Tetragonal TaPd7 from first principles

The starting structure is a calculated one from the Alexandria database (agm005548118).

Method
The geometry is from r2SCAN (VASP, 450 eV cutoff) under symmetry constraints. Values from PBEsol (Quantum ESPRESSO) and the machine-learned potential SevenNet-0 follow a separate relaxation.

Computing times, on virtual CPUs of a shared Intel Xeon server
Method | k-points | One run
r2SCAN (VASP) | 9×9×9 | not given
r2SCAN (GPAW) | 9×9×9 | 20 min on 8 CPUs
PBEsol (Quantum ESPRESSO) | 9×9×9 | not given
TM (VASP) | 9×9×9 | not given
rSCAN (VASP) | 9×9×9 | not given
SevenNet-0 | n/a | under 1 s on 1 CPU
One run is the wall time to compute the 8-atom cell from scratch, at fixed geometry with those k-points, plus any analysis of its bands, orbitals and charges, which differs between methods.

The density of states is a broadened average over interpolated bands, and can be 20% or more from the value at the Fermi level itself.

Structure
The crystal is tetragonal (I4/mmm). Its primitive cell in extended XYZ format, in Å:
8
Lattice="-2.7976 0 -2.7976 2.7976 0 -2.7976 -2.7976 -7.7488 0" pbc="T T T"
Pd 0 0 -2.798
Pd 0 -3.847 -2.798
Pd -2.798 -3.902 -2.798
Pd -1.399 -5.876 -4.196
Pd -1.399 -1.873 -1.399
Pd -1.399 -5.876 -1.399
Pd -1.399 -1.873 -4.196
Ta 0 0 0

Properties
Property | Method and value
Formation energy (eV/atom) | r2SCAN gives −0.331, PBEsol gives −0.340, SevenNet-0 gives −0.305
Volume per atom (Å³) | r2SCAN gives 15.16, PBEsol gives 14.80, SevenNet-0 gives 15.55
Bulk modulus (GPa) | SevenNet-0 gives 168
Density of states at E_F (states/eV per atom) | r2SCAN gives 0.40, PBEsol gives 0.47

It has no band gap in r2SCAN, and the states at the Fermi level are mainly Pd d.

Stability
At 0 K, SevenNet-0 finds no imaginary vibration in a supercell of 32 atoms.